In4AlP3Sb2 (I-4m2)

The starting structure is that of InP (F-43m), with 1/5 of the In replaced by Al and 2/5 of the P replaced by Sb in one ordered arrangement.

Method
We optimised the atoms and lattice with plane-wave r2SCAN in VASP, keeping the symmetry. We then ran the hybrid HSE06 (VASP) on the result. For comparison we relaxed it with PBEsol (VASP).

Computing times, on virtual CPUs of a shared Intel Xeon server
Method | k-points | One run
r2SCAN (VASP) | 5×5×5 | 4.2 min on 1 CPU
PBEsol (VASP) | 5×5×5 | 1.9 min on 1 CPU
HSE06 (VASP) | 3×3×3 | 3.2 min on 8 CPUs
r2SCANh (VASP) | 3×3×3 | 3.8 min on 8 CPUs
One run is the wall time to compute the 10-atom cell from scratch, at fixed geometry with those k-points, plus any analysis of its bands, orbitals and charges, which differs between methods.

Spin-orbit coupling is left out of the properties listed below, though the crystal holds Sb. The formation energy's elemental references include orthorhombic P.

Properties
Property | Method and value
Band gap (eV) | r2SCAN gives 0.62, HSE06 gives 0.93, PBEsol gives 0.21
Formation energy (eV/atom) | r2SCAN gives −0.290, PBEsol gives −0.127
Volume per atom (Å³) | r2SCAN gives 28.21, PBEsol gives 27.85
Bulk modulus (GPa) | r2SCAN gives 60, PBEsol gives 58

In r2SCAN the gap is direct; the conduction edge is mainly In s and P s. VdW-DF2 in the program VASP disagrees on the volume per atom, giving 31.34 Å³.

Stability
At 0 K, PBEsol finds no imaginary vibration at the zone centre.

Structure
The crystal is tetragonal (I-4m2). Its primitive cell in extended XYZ format, in Å:
10
Lattice="0 -4.3148 0 -4.3148 0 0 2.1574 -2.1574 -15.1521" pbc="T T T"
Al 0 0 0
P 0 -2.157 -4.733
P -2.157 -4.315 -7.576
P 0 -2.157 -10.419
In 0 -4.315 -11.846
In -2.157 -2.157 -3.306
In 0 -4.315 -6.157
In -2.157 -2.157 -8.995
Sb -2.157 -4.315 -1.542
Sb -2.157 -4.315 -13.61